Sr2Cu6Sn (C2/m)

This crystal was modelled from Sr2Pd6Sn (C2/m) by replacing Pd by Ni, then replacing Ni by Cu.

The DFT code relaxed the cell in r2SCAN, with the DFT code's soft PAW datasets, plane waves to 500 eV, Gaussian smearing of 0.1 eV. A copy was also relaxed with the hybrid HSE06, PBEsol and the machine-learned potential PET-OMat-S.

Computing times, on virtual CPUs of a shared AMD EPYC server
Method | k-points | One run
r2SCAN | 7×7×5 | 2 min on 1 CPU
PBEsol | 7×7×5 | 70 s on 1 CPU
r2SCAN (second run) | 7×7×5 | 2.8 min on 2 CPUs
HSE06 | 7×7×5 | 3.1 min on 8 CPUs
PET-OMat-S | n/a | under 1 s on 1 CPU
One run is the wall time to compute the 9-atom cell from scratch, at fixed geometry with those k-points, plus any analysis of its bands, orbitals and charges, which differs between methods.

HSE06 tends to make a metal's bands too wide and its moments too large, so a GGA is often nearer to measurement. The density of states is a broadened average over interpolated bands, and can be 20% or more from the value at the Fermi level itself.

The crystal is monoclinic, C2/m (No. 12), with a = 9.678 Å, b = 5.665 Å, c = 6.260 Å, β = 103.4°. Its sites are Sr 4i (0.356, 0, 0.157); Cu 4i (0.116, 0, 0.640), 8j (0.143, 0.277, 0.352); Sn 2a (0, 0, 0).

Property | r2SCAN | HSE06 | PBEsol | PET-OMat-S
Formation energy (eV/atom) | −0.068 | −0.103 | −0.065 | −0.095
Volume per atom (Å³) | 18.55 | 19.24 | 17.98 | 19.06
Bulk modulus (GPa) | n/a | n/a | n/a | 60
Density of states at E_F (states/eV per atom) | 0.39 | 0.31 | 0.41 | n/a
Highest phonon at Γ (cm⁻¹) | n/a | n/a | 211 | 198

It has no band gap in r2SCAN. It has none in HSE06 either.

At 0 K, PBEsol finds no imaginary vibration at the zone centre, though PET-OMat-S finds it unstable, with imaginary vibration in a supercell of 72 atoms (down to 36i cm⁻¹).